Relaxed structures from a DFT study of interstitial Mo in BN (F-43m)

They can include metastable forms and reference structures, such as a clean host or a free molecule. Learned potentials proposed many of the starting structures, and made any amorphous part.

A periodic cell (B64MoN64, charge +1, net moment 1 μB), relaxed in HSE06:
129
Lattice="-7.2194 0 7.2194 0 7.2194 7.2194 -7.2194 7.2194 0" pbc="T T T"
B -1.777 1.782 0.024
B -3.56 3.573 0.076
B -3.603 1.817 1.795
B -5.411 3.615 1.804
B -1.793 3.603 1.819
B -7.213 5.421 1.807
B -3.598 5.416 1.818
B -9.011 7.217 1.808
N -2.709 2.706 2.704
N -4.51 4.514 2.704
N -6.312 6.317 2.707
N -8.117 8.118 2.709
B -3.601 0.055 3.571
B -5.42 1.825 3.596
B -1.826 1.791 3.605
B -7.206 3.61 3.613
B -3.611 3.61 3.607
B -0.093 3.583 3.587
B -8.988 5.415 3.612
B -5.411 5.416 3.61
B -1.813 5.417 3.609
B -7.213 7.218 3.605
B -3.599 7.208 3.611
N -4.516 2.71 4.505
N -6.312 4.513 4.511
N -2.714 4.514 4.51
N -8.113 6.318 4.512
N -4.51 6.32 4.51
N -9.935 8.121 4.505
N -6.317 8.122 4.509
N -8.177 9.891 4.504
B -7.204 1.799 5.423
B -3.62 1.804 5.41
B -5.411 3.61 5.416
B -1.837 3.605 5.421
B -7.206 5.413 5.417
B -3.611 5.418 5.416
B -0.09 5.435 5.441
B -9.015 7.231 5.401
B -5.412 7.222 5.411
B -1.794 7.208 5.423
B -7.276 8.984 5.398
B -8.929 3.544 5.482
B -3.563 8.954 5.452
B -5.913 10.774 5.452
B -10.527 5.272 5.76
N -6.306 2.704 6.32
N -8.085 4.501 6.343
N -4.516 4.519 6.315
N -6.32 6.327 6.307
N -2.709 6.32 6.318
N -11.736 8.117 6.303
N -8.139 8.119 6.307
N -4.509 8.12 6.32
N -9.946 9.926 6.318
N -9.858 6.371 6.355
N -6.403 9.865 6.377
N -8.177 11.74 6.352
B -7.204 3.603 7.228
B -3.621 3.616 7.223
B -5.42 5.43 7.202
B -1.825 5.421 7.235
B -14.426 7.213 7.222
B -10.836 7.238 7.23
B -7.226 7.229 7.202
B -3.603 7.231 7.21
B -12.633 9.024 7.222
B -9.041 9.032 7.214
B -5.406 9.028 7.218
B -12.602 5.438 7.262
B -8.975 5.407 7.265
B -7.274 10.847 7.26
N -8.104 2.699 8.134
N -6.344 4.526 8.094
N -11.722 6.339 8.143
N -8.128 6.331 8.112
N -4.513 6.363 8.078
N -13.527 8.118 8.124
N -9.934 8.131 8.114
N -2.696 8.117 8.126
N -6.329 8.153 8.091
N -11.736 9.94 8.128
N -8.139 9.937 8.125
N -4.509 9.922 8.124
N -9.937 11.739 8.124
N -6.316 11.733 8.12
N -8.116 13.534 8.124
N -9.884 4.503 8.162
B -5.418 7.301 8.946
B -5.451 3.653 8.995
B -7.258 5.422 8.986
B -3.603 5.454 8.975
B -12.626 7.219 9.026
B -9.037 7.227 9.019
B -14.427 9.021 9.031
B -10.837 9.015 9.008
B -7.226 9.044 9.017
B -9.014 10.845 9.014
N -11.854 11.91 9.746
N -6.438 6.423 9.821
N -8.139 4.517 9.912
N -9.923 6.32 9.925
N -11.723 8.101 9.905
N -8.129 8.133 9.912
N -4.512 8.168 9.879
N -13.527 9.942 9.94
N -9.86 9.89 9.875
N -6.32 9.938 9.916
N -8.113 11.732 9.926
N -9.923 13.532 9.931
B -5.37 5.805 10.449
B -7.258 7.26 10.824
B -12.605 8.982 10.806
B -8.976 8.981 10.839
B -10.53 10.492 10.972
N -11.857 13.73 11.545
N -8.138 6.332 11.727
N -9.887 8.084 11.74
N -6.346 8.152 11.718
N -11.571 9.717 11.658
N -8.085 9.902 11.743
Mo -11.822 11.735 11.743
N -13.836 11.649 11.808
N -9.763 11.652 11.808
B -5.45 7.254 12.59
N -8.104 8.109 13.543
N -13.524 13.521 13.518
N -9.891 9.894 13.568
N -11.559 11.804 13.756

A periodic cell (B64MoN64), relaxed in HSE06:
129
Lattice="-7.2194 0 7.2194 0 7.2194 7.2194 -7.2194 7.2194 0" pbc="T T T"
B -1.779 1.786 0.02
B -3.572 3.574 0.071
B -3.605 1.819 1.793
B -5.414 3.613 1.804
B -1.791 3.606 1.819
B -7.215 5.418 1.807
B -3.598 5.415 1.817
B -9.008 7.219 1.806
N -2.707 2.708 2.704
N -4.511 4.514 2.705
N -6.313 6.316 2.708
N -8.112 8.122 2.707
B -3.596 0.061 3.566
B -1.821 1.792 3.607
B -7.212 3.609 3.613
B -3.609 3.609 3.607
B -0.083 3.584 3.598
B -8.999 5.411 3.617
B -5.412 5.416 3.61
B -1.808 5.415 3.61
B -7.216 7.218 3.608
B -3.598 7.209 3.611
N -4.514 2.71 4.505
N -6.314 4.513 4.511
N -2.713 4.513 4.511
N -8.116 6.318 4.513
N -4.511 6.319 4.511
N -9.927 8.128 4.503
N -6.321 8.117 4.511
N -8.176 9.887 4.507
B -7.205 1.799 5.418
B -3.616 1.803 5.409
B -5.411 3.61 5.416
B -1.832 3.603 5.423
B -7.211 5.414 5.418
B -3.609 5.418 5.417
B -0.079 5.423 5.439
B -9.022 7.228 5.404
B -5.415 7.222 5.414
B -1.791 7.206 5.42
B -7.274 8.984 5.405
B -8.942 3.554 5.473
B -3.574 8.955 5.453
B -5.881 10.765 5.461
B -10.579 5.283 5.744
N -6.306 2.706 6.318
N -8.087 4.503 6.342
N -4.515 4.519 6.314
N -6.322 6.327 6.307
N -2.707 6.32 6.317
N -11.732 8.119 6.302
N -8.141 8.116 6.311
N -4.511 8.115 6.325
N -9.943 9.926 6.318
N -9.867 6.367 6.356
N -6.401 9.859 6.384
N -8.174 11.737 6.356
B -7.205 3.608 7.227
B -3.617 3.618 7.224
B -5.419 5.433 7.204
B -1.821 5.418 7.233
B -14.419 7.212 7.216
B -10.835 7.237 7.228
B -7.228 7.227 7.208
B -3.605 7.233 7.208
B -12.629 9.026 7.22
B -9.041 9.03 7.217
B -5.41 9.022 7.224
B -12.598 5.433 7.26
B -8.984 5.41 7.26
B -7.272 10.841 7.261
N -8.103 2.702 8.133
N -6.345 4.529 8.091
N -11.723 6.34 8.146
N -8.13 6.329 8.114
N -4.511 6.37 8.068
N -13.524 8.12 8.122
N -9.934 8.13 8.116
N -6.332 8.148 8.096
N -2.694 8.12 8.123
N -11.733 9.942 8.125
N -8.141 9.935 8.129
N -4.511 9.919 8.128
N -9.928 11.741 8.116
N -6.319 11.732 8.124
N -8.111 13.535 8.121
N -9.886 4.503 8.163
B -5.436 3.673 8.997
B -7.253 5.426 8.997
B -3.598 5.459 8.967
B -12.624 7.219 9.026
B -9.034 7.226 9.021
B -5.425 7.288 8.958
B -14.42 9.027 9.031
B -10.835 9.019 9.011
B -7.228 9.039 9.02
B -9.023 10.843 9.02
N -11.843 11.944 9.706
N -6.435 6.412 9.834
N -8.137 4.514 9.916
N -9.922 6.318 9.927
N -11.724 8.098 9.904
N -8.131 8.132 9.916
N -4.51 8.177 9.873
N -13.52 9.946 9.94
N -9.872 9.891 9.883
N -6.322 9.937 9.917
N -8.116 11.731 9.926
N -9.913 13.54 9.923
B -5.33 5.788 10.459
B -7.252 7.249 10.82
B -12.602 8.982 10.811
B -8.985 8.988 10.836
B -5.418 9.041 10.812
B -10.591 10.507 10.963
N -11.84 13.76 11.518
N -8.135 6.326 11.729
N -9.887 8.082 11.741
N -6.345 8.153 11.716
N -11.587 9.695 11.673
N -8.088 9.903 11.742
Mo -11.82 11.744 11.728
N -13.839 11.623 11.831
N -9.761 11.657 11.811
B -5.434 7.249 12.573
N -8.102 8.11 13.541
N -13.517 13.52 13.514
N -9.896 9.896 13.567
N -11.575 11.793 13.768

A periodic cell (B64MoN64, charge -1, net moment 1 μB), relaxed in HSE06:
129
Lattice="-7.2194 0 7.2194 0 7.2194 7.2194 -7.2194 7.2194 0" pbc="T T T"
B -1.778 1.785 0.018
B -5.392 5.4 0.011
B -3.559 3.573 0.068
B -3.608 1.819 1.788
B -5.414 3.613 1.803
B -1.788 3.607 1.823
B -7.211 5.413 1.809
B -9.008 7.215 1.807
N -2.707 2.705 2.703
N -4.507 4.512 2.705
N -6.311 6.316 2.707
N -8.111 8.12 2.706
B -3.601 0.056 3.569
B -1.817 1.793 3.61
B -7.212 3.607 3.609
B -3.607 3.609 3.606
B -0.072 3.584 3.605
B -9.001 5.405 3.618
B -5.41 5.416 3.607
B -1.807 5.416 3.608
B -7.21 7.221 3.608
N -4.515 2.709 4.504
N -6.313 4.512 4.51
N -2.714 4.513 4.508
N -8.114 6.318 4.51
N -4.509 6.317 4.509
N -9.928 8.126 4.5
N -6.315 8.115 4.507
N -8.173 9.886 4.506
B -7.206 1.797 5.416
B -3.614 1.8 5.409
B -5.411 3.609 5.415
B -1.83 3.605 5.424
B -7.212 5.414 5.417
B -3.608 5.419 5.415
B -0.076 5.424 5.43
B -9.02 7.23 5.405
B -5.412 7.226 5.411
B -1.792 7.207 5.416
B -7.253 8.986 5.41
B -3.579 8.957 5.444
B -8.944 3.554 5.467
B -10.573 5.286 5.725
B -5.991 10.978 5.67
N -6.306 2.704 6.318
N -8.087 4.5 6.34
N -4.516 4.518 6.314
N -6.321 6.325 6.305
N -2.709 6.322 6.317
N -11.732 8.118 6.301
N -8.143 8.111 6.308
N -4.507 8.113 6.322
N -9.945 9.925 6.316
N -9.862 6.367 6.353
N -6.417 9.821 6.376
N -8.195 11.743 6.35
B -7.206 3.607 7.228
B -3.615 3.616 7.225
B -5.42 5.433 7.206
B -1.825 5.415 7.231
B -14.415 7.211 7.213
B -10.834 7.23 7.226
B -7.229 7.228 7.206
B -3.608 7.235 7.205
B -12.626 9.023 7.22
B -9.037 9.03 7.216
B -5.421 9.025 7.209
B -7.239 10.85 7.234
B -8.985 5.409 7.259
N -8.1 2.699 8.134
N -6.346 4.526 8.09
N -11.724 6.334 8.138
N -8.128 6.327 8.115
N -4.511 6.37 8.068
N -13.522 8.12 8.122
N -9.934 8.127 8.114
N -6.333 8.146 8.095
N -2.693 8.118 8.123
N -11.733 9.94 8.124
N -8.146 9.935 8.129
N -4.509 9.92 8.122
N -9.932 11.742 8.118
N -6.315 11.732 8.143
N -8.112 13.534 8.121
N -9.879 4.499 8.168
B -5.435 3.672 9.001
B -10.817 5.415 9.03
B -7.252 5.423 9.001
B -3.604 5.454 8.971
B -12.619 7.215 9.021
B -9.035 7.225 9.018
B -5.43 7.285 8.959
B -14.414 9.027 9.036
B -10.834 9.015 9.012
B -7.231 9.041 9.012
B -9.022 10.838 9.015
N -11.847 11.942 9.707
N -6.432 6.409 9.837
N -8.137 4.511 9.915
N -9.923 6.316 9.924
N -11.723 8.096 9.902
N -8.129 8.129 9.912
N -4.511 8.175 9.872
N -13.516 9.944 9.94
N -9.866 9.886 9.879
N -6.321 9.935 9.916
N -8.116 11.73 9.926
N -9.915 13.537 9.924
B -5.339 5.769 10.481
B -10.816 7.211 10.828
B -7.255 7.247 10.819
B -12.593 8.993 10.826
B -8.985 8.984 10.832
B -5.42 9.038 10.81
B -10.592 10.503 10.959
N -11.841 13.754 11.521
N -8.145 6.336 11.726
N -9.884 8.077 11.741
N -6.346 8.153 11.714
N -11.569 9.688 11.668
N -8.086 9.901 11.74
Mo -11.835 11.708 11.734
N -13.855 11.646 11.808
N -9.759 11.655 11.805
B -5.435 7.246 12.573
N -8.102 8.11 13.542
N -13.521 13.535 13.51
N -9.888 9.892 13.566
N -11.529 11.794 13.766

A periodic cell (B64MoN64, charge -2), relaxed in HSE06:
129
Lattice="-7.2194 0 7.2194 0 7.2194 7.2194 -7.2194 7.2194 0" pbc="T T T"
B -3.535 3.587 0.069
B -3.608 1.825 1.786
B -5.417 3.626 1.795
B -7.204 5.411 1.805
B -9.006 7.215 1.804
N -2.705 2.709 2.702
N -4.508 4.518 2.701
N -6.308 6.309 2.702
N -8.111 8.119 2.701
B -3.594 0.056 3.575
B -1.814 1.797 3.608
B -7.217 3.614 3.612
B -3.612 3.616 3.599
B -0.064 3.581 3.604
B -5.409 5.416 3.598
B -7.205 7.215 3.603
B -5.411 8.958 3.602
B -8.997 5.431 3.653
N -4.514 2.712 4.505
N -6.311 4.516 4.514
N -2.718 4.515 4.506
N -8.093 6.342 4.517
N -4.509 6.319 4.51
N -9.921 8.134 4.505
N -6.328 8.102 4.505
N -8.17 9.891 4.505
B -7.208 1.801 5.417
B -5.412 3.61 5.415
B -1.836 3.606 5.422
B -7.206 5.422 5.423
B -3.61 5.42 5.414
B -0.09 5.436 5.401
B -9.005 7.249 5.422
B -5.413 7.226 5.411
B -1.794 7.212 5.417
B -10.836 9.016 5.415
B -7.248 8.997 5.411
B -3.582 8.959 5.439
B -8.948 3.587 5.463
B -10.498 5.326 5.74
B -6.025 11.085 5.742
N -6.305 2.705 6.317
N -4.515 4.519 6.317
N -6.313 6.33 6.313
N -2.714 6.325 6.318
N -11.732 8.116 6.305
N -8.129 8.127 6.317
N -4.509 8.117 6.324
N -9.947 9.925 6.319
N -8.213 11.74 6.344
N -8.068 4.509 6.355
N -9.838 6.418 6.382
N -6.425 9.834 6.363
B -5.66 12.242 6.857
B -8.993 1.79 7.226
B -7.202 3.609 7.229
B -3.615 3.612 7.227
B -5.417 5.435 7.213
B -1.827 5.415 7.23
B -14.4 7.195 7.207
B -7.222 7.237 7.215
B -3.609 7.239 7.209
B -12.626 9.009 7.215
B -9.037 9.033 7.229
B -5.422 9.044 7.204
B -8.975 5.425 7.271
B -10.836 7.22 7.265
B -7.268 10.825 7.253
N -8.096 2.697 8.13
N -6.34 4.525 8.096
N -8.113 6.337 8.13
N -4.51 6.37 8.077
N -13.516 8.109 8.113
N -9.914 8.145 8.122
N -2.692 8.123 8.12
N -6.327 8.154 8.102
N -11.732 9.932 8.123
N -8.162 9.93 8.142
N -4.508 9.931 8.117
N -9.934 11.741 8.124
N -8.111 13.531 8.117
N -9.856 4.506 8.178
N -11.639 6.389 8.191
N -6.355 11.695 8.152
B -9.001 3.613 9.041
B -5.438 3.659 8.997
B -7.244 5.426 9.012
B -10.826 5.45 9.01
B -3.6 5.456 8.979
B -12.581 7.184 8.994
B -9.03 7.232 9.031
B -5.427 7.286 8.971
B -14.411 9.015 9.024
B -10.835 8.991 9.004
B -7.231 9.047 9.022
B -9.028 10.845 9.032
N -11.843 11.925 9.706
N -8.13 4.512 9.918
N -9.906 6.321 9.941
N -6.416 6.404 9.851
N -11.732 8.097 9.91
N -8.121 8.136 9.923
N -4.509 8.176 9.879
N -13.525 9.931 9.932
N -9.869 9.87 9.885
N -6.32 9.938 9.923
N -8.127 11.735 9.942
N -9.912 13.546 9.926
B -5.333 5.735 10.513
B -9.028 5.423 10.825
B -10.815 7.213 10.824
B -7.251 7.248 10.824
B -8.986 8.989 10.845
B -5.42 9.041 10.814
B -10.767 10.4 10.834
N -11.815 13.736 11.539
N -8.159 6.34 11.717
N -9.886 8.086 11.746
N -6.34 8.152 11.716
N -11.632 9.644 11.662
N -8.095 9.913 11.738
Mo -11.773 11.67 11.745
N -13.838 11.658 11.783
N -9.715 11.796 11.904
B -5.43 7.231 12.586
N -8.1 8.109 13.54
N -13.556 13.534 13.47
N -9.881 9.896 13.556
N -11.433 11.819 13.764

A periodic cell (B64MoN64, charge -4), relaxed in HSE06:
129
Lattice="-7.2194 0 7.2194 0 7.2194 7.2194 -7.2194 7.2194 0" pbc="T T T"
B -3.532 3.593 0.074
B -9.008 7.214 1.798
N -2.704 2.708 2.7
N -4.51 4.518 2.7
N -6.311 6.305 2.696
N -8.11 8.118 2.695
B -3.598 0.05 3.571
B -1.813 1.794 3.605
B -3.614 3.618 3.595
B -0.054 3.581 3.599
B -5.412 5.417 3.599
B -7.204 7.212 3.604
B -5.426 8.955 3.591
B -9.002 5.446 3.663
N -4.513 2.712 4.501
N -6.311 4.52 4.511
N -2.717 4.513 4.501
N -4.514 6.315 4.508
N -8.083 6.355 4.516
N -9.92 8.134 4.501
N -6.339 8.09 4.5
N -8.168 9.888 4.5
B -7.209 1.808 5.401
B -3.617 1.796 5.412
B -8.98 3.601 5.439
B -5.416 3.611 5.41
B -1.832 3.606 5.417
B -7.207 5.423 5.428
B -3.611 5.422 5.409
B -0.079 5.43 5.383
B -5.414 7.224 5.413
B -9.001 7.252 5.427
B -7.24 8.993 5.408
B -3.609 8.966 5.425
B -10.511 5.366 5.745
B -5.997 11.085 5.734
N -6.305 2.706 6.313
N -4.514 4.518 6.309
N -6.311 6.327 6.313
N -2.712 6.318 6.317
N -11.733 8.116 6.298
N -8.123 8.129 6.315
N -4.522 8.106 6.341
N -9.945 9.924 6.31
N -8.207 11.736 6.335
N -8.068 4.523 6.367
N -9.838 6.438 6.399
N -6.418 9.833 6.357
B -5.652 12.235 6.844
B -9.001 1.796 7.222
B -7.202 3.617 7.225
B -3.616 3.61 7.221
B -5.414 5.431 7.212
B -1.827 5.41 7.22
B -7.216 7.234 7.22
B -3.614 7.232 7.207
B -12.629 9.013 7.206
B -9.035 9.029 7.234
B -5.423 9.031 7.204
B -8.967 5.43 7.273
B -10.825 7.229 7.274
B -7.267 10.812 7.251
N -8.096 2.7 8.126
N -6.329 4.518 8.096
N -8.103 6.325 8.119
N -4.503 6.36 8.075
N -13.52 8.106 8.104
N -9.914 8.141 8.111
N -6.312 8.147 8.092
N -2.695 8.121 8.117
N -11.745 9.929 8.096
N -8.16 9.926 8.13
N -4.508 9.932 8.119
N -9.931 11.747 8.102
N -6.357 11.692 8.149
N -8.111 13.528 8.111
N -9.852 4.51 8.187
N -11.638 6.39 8.192
B -8.996 3.618 9.041
B -5.414 3.652 9.002
B -7.229 5.427 9.008
B -3.598 5.436 8.978
B -10.817 5.46 9.012
B -12.576 7.186 8.994
B -8.995 7.258 9.044
B -5.427 7.271 8.97
B -14.411 9.017 9.013
B -10.827 9.008 8.988
B -7.254 9.011 9.035
B -3.612 9.043 9.003
B -9.056 10.819 9.025
B -5.425 10.838 9.015
B -7.213 12.619 9.025
N -11.815 11.901 9.704
N -9.928 9.877 9.777
N -8.124 4.511 9.917
N -9.901 6.325 9.939
N -6.386 6.379 9.851
N -11.737 8.094 9.903
N -8.071 8.086 9.858
N -4.508 8.174 9.877
N -13.533 9.925 9.918
N -6.325 9.935 9.921
N -8.141 11.73 9.944
N -9.907 13.553 9.918
B -5.308 5.703 10.516
B -9.025 5.432 10.819
B -10.806 7.221 10.828
B -7.264 7.264 10.782
B -5.43 9.04 10.809
B -7.225 10.826 10.834
B -10.562 10.223 11.041
B -9.282 9.302 11.12
N -11.802 13.725 11.541
N -8.154 6.337 11.707
N -6.338 8.152 11.707
N -11.71 9.612 11.67
Mo -11.733 11.641 11.734
N -9.921 8.05 11.784
N -8.066 9.956 11.775
N -13.824 11.649 11.774
N -9.699 11.904 11.944
B -9.019 7.207 12.621
B -5.429 7.227 12.573
N -8.104 8.112 13.531
N -13.554 13.533 13.462
N -9.89 9.902 13.583
N -11.423 11.824 13.769
B -14.403 14.416 14.414

A periodic cell (B64MoN64, charge -3, net moment 1 μB), relaxed in HSE06:
129
Lattice="-7.2194 0 7.2194 0 7.2194 7.2194 -7.2194 7.2194 0" pbc="T T T"
B -3.534 3.59 0.064
B -3.61 1.826 1.784
B -7.208 5.408 1.804
B -9.008 7.218 1.801
N -2.705 2.71 2.701
N -4.51 4.518 2.7
N -6.31 6.308 2.699
N -8.112 8.121 2.699
B -3.597 0.054 3.574
B -1.815 1.796 3.607
B -7.221 3.615 3.613
B -3.614 3.617 3.598
B -0.059 3.58 3.603
B -5.413 5.417 3.599
B -7.204 7.215 3.604
B -5.421 8.956 3.597
B -9 5.448 3.658
N -4.516 2.713 4.504
N -6.313 4.519 4.513
N -2.718 4.514 4.505
N -4.514 6.316 4.51
N -8.087 6.354 4.516
N -9.923 8.135 4.505
N -6.336 8.095 4.503
N -8.17 9.889 4.503
B -7.21 1.808 5.409
B -3.618 1.798 5.415
B -8.976 3.591 5.433
B -5.415 3.613 5.414
B -1.834 3.605 5.421
B -7.209 5.425 5.425
B -3.613 5.421 5.413
B -0.081 5.428 5.394
B -5.416 7.225 5.413
B -1.799 7.207 5.41
B -9.004 7.252 5.426
B -7.243 8.995 5.409
B -3.593 8.966 5.426
B -10.511 5.355 5.738
B -6.004 11.085 5.736
N -6.307 2.708 6.315
N -4.517 4.52 6.316
N -6.316 6.33 6.317
N -2.714 6.321 6.318
N -11.733 8.118 6.303
N -8.127 8.13 6.318
N -4.514 8.107 6.333
N -9.946 9.925 6.318
N -8.21 11.738 6.341
N -8.07 4.514 6.356
N -9.84 6.431 6.394
N -6.419 9.833 6.36
B -5.654 12.238 6.849
B -8.999 1.795 7.221
B -7.205 3.616 7.227
B -3.617 3.613 7.228
B -5.418 5.435 7.216
B -1.827 5.412 7.228
B -7.222 7.238 7.219
B -3.613 7.236 7.209
B -12.628 9.014 7.214
B -9.037 9.032 7.233
B -5.421 9.039 7.203
B -7.264 10.821 7.249
B -8.975 5.428 7.27
B -10.833 7.224 7.271
N -8.099 2.7 8.126
N -6.338 4.524 8.098
N -8.111 6.338 8.131
N -4.509 6.369 8.077
N -13.519 8.11 8.109
N -9.916 8.143 8.119
N -2.695 8.124 8.117
N -6.327 8.152 8.105
N -11.738 9.934 8.116
N -8.16 9.93 8.138
N -4.507 9.932 8.116
N -9.934 11.744 8.118
N -8.112 13.531 8.113
N -9.855 4.507 8.18
N -11.641 6.389 8.191
N -6.355 11.695 8.15
B -8.999 3.616 9.041
B -5.424 3.661 9.007
B -7.239 5.427 9.013
B -3.603 5.448 8.982
B -10.824 5.452 9.008
B -12.581 7.186 8.994
B -9.027 7.238 9.034
B -5.428 7.28 8.974
B -14.413 9.019 9.018
B -10.831 9.006 9
B -7.238 9.042 9.026
B -9.043 10.833 9.032
B -5.419 10.844 9.012
N -11.835 11.924 9.704
N -9.88 9.854 9.837
N -8.128 4.511 9.918
N -9.906 6.32 9.939
N -6.41 6.401 9.855
N -11.736 8.095 9.906
N -8.123 8.134 9.928
N -4.51 8.177 9.879
N -13.531 9.929 9.925
N -6.322 9.939 9.92
N -8.134 11.737 9.942
N -9.911 13.555 9.921
B -5.325 5.723 10.518
B -9.027 5.425 10.822
B -10.816 7.212 10.827
B -7.253 7.249 10.82
B -5.424 9.042 10.812
B -9.029 9.034 10.859
B -10.616 10.275 10.991
N -11.809 13.73 11.541
N -8.156 6.335 11.715
N -9.897 8.064 11.75
N -6.338 8.152 11.714
N -11.679 9.614 11.672
N -8.087 9.926 11.737
Mo -11.747 11.652 11.734
N -13.83 11.651 11.777
N -9.703 11.875 11.924
B -5.427 7.227 12.583
N -8.103 8.111 13.533
N -13.554 13.534 13.467
N -9.886 9.898 13.56
N -11.428 11.821 13.762
B -14.402 14.417 14.42

A periodic cell (B64MoN64, charge +2, net moment 2 μB), relaxed in HSE06:
129
Lattice="-7.2194 0 7.2194 0 7.2194 7.2194 -7.2194 7.2194 0" pbc="T T T"
B -1.781 1.753 0.083
B -3.618 1.8 1.824
B -5.399 3.631 1.79
B -1.815 3.615 1.799
B -7.186 5.454 1.768
B -9.008 7.217 1.818
N -2.711 2.712 2.699
N -4.501 4.528 2.692
N -6.298 6.342 2.69
N -8.115 8.134 2.699
B -7.105 3.702 3.519
B -8.987 5.498 3.543
B -3.612 0.017 3.606
B -5.403 1.82 3.601
B -1.804 1.816 3.602
B -3.607 3.621 3.6
B -5.399 5.432 3.591
B -1.815 5.423 3.607
B -7.203 7.25 3.59
B -3.655 7.18 3.646
N -4.511 2.72 4.5
N -2.712 4.521 4.508
N -6.283 4.551 4.486
N -4.547 6.294 4.519
N -8.103 6.353 4.487
N -9.928 8.134 4.5
N -6.314 8.14 4.504
N -8.125 9.939 4.5
B -8.706 3.925 5.211
B -5.411 0.013 5.412
B -7.167 1.802 5.42
B -3.608 1.817 5.405
B -5.403 3.621 5.402
B -1.804 3.62 5.405
B -3.618 5.398 5.422
B -10.838 5.464 5.422
B -7.182 5.469 5.386
B -9.023 7.244 5.401
B -5.469 7.185 5.411
B -7.223 9.04 5.401
B -1.782 7.139 5.468
B -3.558 8.546 5.895
N -6.314 2.718 6.305
N -4.523 4.513 6.315
N -8.088 4.557 6.32
N -9.927 6.336 6.306
N -6.345 6.315 6.313
N -11.73 8.135 6.304
N -8.125 8.135 6.304
N -9.928 9.939 6.306
N -6.315 9.936 6.299
N -8.116 11.741 6.305
N -2.703 6.264 6.368
N -4.673 8.006 6.435
B -5.411 1.811 7.209
B -7.22 3.603 7.214
B -3.612 3.616 7.205
B -12.621 5.428 7.206
B -9.048 5.432 7.217
B -5.436 5.408 7.211
B -14.416 7.226 7.216
B -10.831 7.235 7.207
B -7.248 7.227 7.214
B -9.023 9.04 7.196
B -7.202 10.852 7.191
B -9.008 12.624 7.225
B -3.608 7.129 7.312
B -5.469 9.031 7.256
B -3.654 10.795 7.261
N -8.126 2.711 8.116
N -9.933 4.506 8.103
N -6.346 4.519 8.1
N -11.72 6.332 8.108
N -8.147 6.325 8.115
N -4.539 6.303 8.137
N -13.527 8.135 8.111
N -9.927 8.134 8.103
N -6.345 8.126 8.125
N -11.74 9.939 8.106
N -4.548 9.921 8.146
N -8.103 9.952 8.086
N -6.298 11.75 8.098
N -9.926 11.751 8.103
N -8.105 13.55 8.109
N -2.703 8.071 8.177
B -8.988 10.898 8.944
B -7.225 1.814 9.011
B -5.464 3.617 8.976
B -10.829 5.426 9.015
B -7.248 5.424 9.017
B -3.612 5.447 8.994
B -12.621 7.236 9.014
B -9.048 7.225 9.009
B -5.436 7.23 9.034
B -10.837 9.02 8.977
B -7.181 9.054 8.972
N -9.897 9.981 9.786
N -11.8 11.824 9.835
N -8.141 4.525 9.914
N -9.933 6.337 9.934
N -6.347 6.34 9.921
N -11.715 8.148 9.934
N -8.087 8.12 9.882
N -4.523 8.124 9.927
N -13.571 9.943 9.886
N -6.283 9.954 9.888
N -8.09 11.779 9.879
N -9.926 13.556 9.908
B -8.707 9.227 10.518
B -11.03 10.995 10.667
B -7.243 3.628 10.813
B -5.465 5.466 10.825
B -7.22 7.227 10.838
B -12.675 9.051 10.786
N -7.939 10.025 11.633
N -11.897 10.077 11.582
N -8.126 6.324 11.73
N -6.314 8.134 11.721
N -13.571 11.773 11.716
N -9.896 11.872 11.677
N -11.741 13.553 11.72
Mo -9.976 9.81 11.848
N -10.069 7.886 11.959
B -7.224 5.431 12.627
B -12.674 10.873 12.609
N -8.114 8.128 13.53
N -11.716 11.725 13.511
N -13.527 13.548 13.523
N -10.067 9.7 13.774
